Relaxed structures: InGaAsSb

In InGaAsSb, every As atom was replaced by N or P. Each began in the structure of InGaAsSb, and the atoms and the lattice relaxed within its symmetry.

InGaAsSb (P2221), relaxed in PBE:
{"group": "P222_1", "cell": {"a": 6.192, "b": 6.229, "c": 6.183}, "sites": [["As", "2c", 0, 0.2687, 0.75], ["Ga", "2b", 0.2326, 0.5, 0], ["In", "2a", 0.2336, 0, 0.5], ["Sb", "2d", 0.5, 0.2677, 0.25]]}

InGaPSb (P2221), relaxed in PBE:
{"group": "P222_1", "cell": {"a": 6.088, "b": 6.103, "c": 6.051}, "sites": [["Ga", "2b", 0.2224, 0.5, 0], ["In", "2a", 0.2258, 0, 0.5], ["P", "2c", 0, 0.2699, 0.75], ["Sb", "2d", 0.5, 0.2689, 0.25]]}

InGaPSb (P2221), held on the lattice of InGaAsSb, relaxed in PBE:
{"group": "P222_1", "cell": {"a": 6.195, "b": 6.233, "c": 6.18}, "sites": [["Ga", "2b", 0.2229, 0.5, 0], ["In", "2a", 0.227, 0, 0.5], ["P", "2c", 0, 0.269, 0.75], ["Sb", "2d", 0.5, 0.2683, 0.25]]}
